Relaxed structures: NaLiO

In NaLiO, every Na atom was replaced by Rb, Ag or Cs. Each began in the structure of NaLiO, and the atoms and the lattice relaxed within its symmetry.

NaLiO (P63/mmc), relaxed in LDA (Quantum ESPRESSO):
{"group": "P6_3/mmc", "cell": {"a": 3.251, "c": 6.475}, "sites": [["Li", "2d", "1/3", "2/3", 0.75], ["Na", "2a", 0, 0, 0], ["O", "2c", "1/3", "2/3", 0.25]]}

NaLiO (P63/mmc), relaxed in PBE (ABINIT):
{"group": "P6_3/mmc", "cell": {"a": 3.341, "c": 6.829}, "sites": [["Li", "2d", "1/3", "2/3", 0.75], ["Na", "2a", 0, 0, 0], ["O", "2c", "1/3", "2/3", 0.25]]}

NaLiO (P63/mmc), relaxed in SCAN (VASP):
{"group": "P6_3/mmc", "cell": {"a": 3.286, "c": 6.543}, "sites": [["Li", "2d", "1/3", "2/3", 0.75], ["Na", "2a", 0, 0, 0], ["O", "2c", "1/3", "2/3", 0.25]]}

NaLiO (P63/mmc), relaxed in optB88-vdW (SIESTA):
{"group": "P6_3/mmc", "cell": {"a": 3.348, "c": 6.702}, "sites": [["Li", "2d", "1/3", "2/3", 0.75], ["Na", "2a", 0, 0, 0], ["O", "2c", "1/3", "2/3", 0.25]]}

RbLiO (P63/mmc), relaxed in SCAN (VASP):
{"group": "P6_3/mmc", "cell": {"a": 3.467, "c": 8.737}, "sites": [["Li", "2d", "1/3", "2/3", 0.75], ["O", "2c", "1/3", "2/3", 0.25], ["Rb", "2a", 0, 0, 0]]}

RbLiO (P63/mmc), relaxed in optB88-vdW (SIESTA):
{"group": "P6_3/mmc", "cell": {"a": 3.534, "c": 8.769}, "sites": [["Li", "2d", "1/3", "2/3", 0.75], ["O", "2c", "1/3", "2/3", 0.25], ["Rb", "2a", 0, 0, 0]]}

AgLiO (P63/mmc), unstable to distortion according to a learned potential, relaxed in LDA (Quantum ESPRESSO):
{"group": "P6_3/mmc", "cell": {"a": 3.126, "c": 7.437}, "sites": [["Ag", "2a", 0, 0, 0], ["Li", "2d", "1/3", "2/3", 0.75], ["O", "2c", "1/3", "2/3", 0.25]]}

AgLiO (P63/mmc), unstable to distortion according to a learned potential, relaxed in SCAN (VASP):
{"group": "P6_3/mmc", "cell": {"a": 3.205, "c": 7.562}, "sites": [["Ag", "2a", 0, 0, 0], ["Li", "2d", "1/3", "2/3", 0.75], ["O", "2c", "1/3", "2/3", 0.25]]}

AgLiO (P63/mmc), unstable to distortion according to a learned potential, relaxed in optB88-vdW (SIESTA):
{"group": "P6_3/mmc", "cell": {"a": 3.244, "c": 7.671}, "sites": [["Ag", "2a", 0, 0, 0], ["Li", "2d", "1/3", "2/3", 0.75], ["O", "2c", "1/3", "2/3", 0.25]]}

CsLiO (P63/mmc), unstable to distortion according to a learned potential, relaxed in PBE (ABINIT):
{"group": "P6_3/mmc", "cell": {"a": 3.638, "c": 9.481}, "sites": [["Cs", "2a", 0, 0, 0], ["Li", "2d", "1/3", "2/3", 0.75], ["O", "2c", "1/3", "2/3", 0.25]]}

CsLiO (P63/mmc), unstable to distortion according to a learned potential, relaxed in SCAN (VASP):
{"group": "P6_3/mmc", "cell": {"a": 3.592, "c": 9.419}, "sites": [["Cs", "2a", 0, 0, 0], ["Li", "2d", "1/3", "2/3", 0.75], ["O", "2c", "1/3", "2/3", 0.25]]}

CsLiO (P63/mmc), unstable to distortion according to a learned potential, relaxed in optB88-vdW (SIESTA):
{"group": "P6_3/mmc", "cell": {"a": 3.633, "c": 9.377}, "sites": [["Cs", "2a", 0, 0, 0], ["Li", "2d", "1/3", "2/3", 0.75], ["O", "2c", "1/3", "2/3", 0.25]]}

AgLiO (P63/mmc), held on the lattice of NaLiO, relaxed in LDA (Quantum ESPRESSO):
{"group": "P6_3/mmc", "cell": {"a": 3.251, "c": 6.475}, "sites": [["Ag", "2a", 0, 0, 0], ["Li", "2d", "1/3", "2/3", 0.75], ["O", "2c", "1/3", "2/3", 0.25]]}

AgLiO (P63/mmc), held on the lattice of NaLiO, relaxed in SCAN (VASP):
{"group": "P6_3/mmc", "cell": {"a": 3.286, "c": 6.54}, "sites": [["Ag", "2a", 0, 0, 0], ["Li", "2d", "1/3", "2/3", 0.75], ["O", "2c", "1/3", "2/3", 0.25]]}

AgLiO (P63/mmc), held on the lattice of NaLiO, relaxed in optB88-vdW (SIESTA):
{"group": "P6_3/mmc", "cell": {"a": 3.348, "c": 6.703}, "sites": [["Ag", "2a", 0, 0, 0], ["Li", "2d", "1/3", "2/3", 0.75], ["O", "2c", "1/3", "2/3", 0.25]]}
